Crystal record: La4Y2Ge3Se3 (Cm)

This crystal was modelled from Y2CSe (R-3m) by replacing 66.7% of the Y by La in an ordered pattern, then replacing C by Ge, then rearranging the La and Y atoms into a pattern of space group Cm.

Method
Structure relaxed by r2SCAN in our DFT code. Also run on that structure: the hybrid HSE06 (our DFT code). Relaxed separately: PBEsol (our DFT code).

Computing times, on virtual CPUs of a shared AMD EPYC server
Method | k-points | One run
r2SCAN (our DFT code) | 6×6×5 | 2.3 min on 2 CPUs
r2SCAN (VASP) | 6×6×5 | not given
PBEsol (our DFT code) | 6×6×5 | 2.9 min on 1 CPU
r2SCAN+D3(BJ)+SOC (our DFT code) | 6×6×5 | 2.4 min on 8 CPUs
HSE06 (our DFT code) | 6×6×5 | 1.8 min on 12 CPUs
HISS (our DFT code) | 6×6×5 | 1.9 min on 12 CPUs
One run is the wall time to compute the 12-atom cell from scratch, at fixed geometry with those k-points, plus any analysis of its bands, orbitals and charges, which differs between methods.

HSE06 tends to make a metal's bands too wide and its moments too large, so a GGA is often nearer to measurement. The density of states is a broadened average over interpolated bands, and can be 20% or more from the value at the Fermi level itself. The k-mesh alone can make changes of about 3% in the density of states, so its trend here is hardly resolved.

Structure
The crystal is monoclinic (Cm). Its primitive cell in POSCAR format:
La4Y2Ge3Se3
1.0
-0.0114 -7.4705 -0.007
-6.4747 -3.7265 0.0071
2.1466 -1.2435 -7.0745
Ge Se La Y
3 3 4 2
Direct
0.9919 0.9918 0.9923
0.33 0.3299 0.9923
0.6686 0.6532 0.9914
0.4909 0.4867 0.5101
0.8351 0.8309 0.5101
0.1461 0.1757 0.5114
0.2499 0.7412 0.2359
0.5806 0.0718 0.2359
0.9162 0.4056 0.2359
0.4092 0.9126 0.7551
0.7389 0.2484 0.7648
0.0733 0.5828 0.7648

Properties
Method | Formation energy (eV/atom) | Volume per atom (Å³) | Density of states within 0.4 eV of E_F (states/eV per atom)
r2SCAN | −1.652 | 28.47 | 0.32
HSE06 | n/a | n/a | 0.21
PBEsol | −1.434 | 27.07 | 0.40

It has no band gap in r2SCAN, and the states at the Fermi level are mainly Ge p and La d. It has none in HSE06 or HISS either.

Stability
At 0 K, the machine-learned potential PET-OMAD-S finds no imaginary vibration at the zone centre.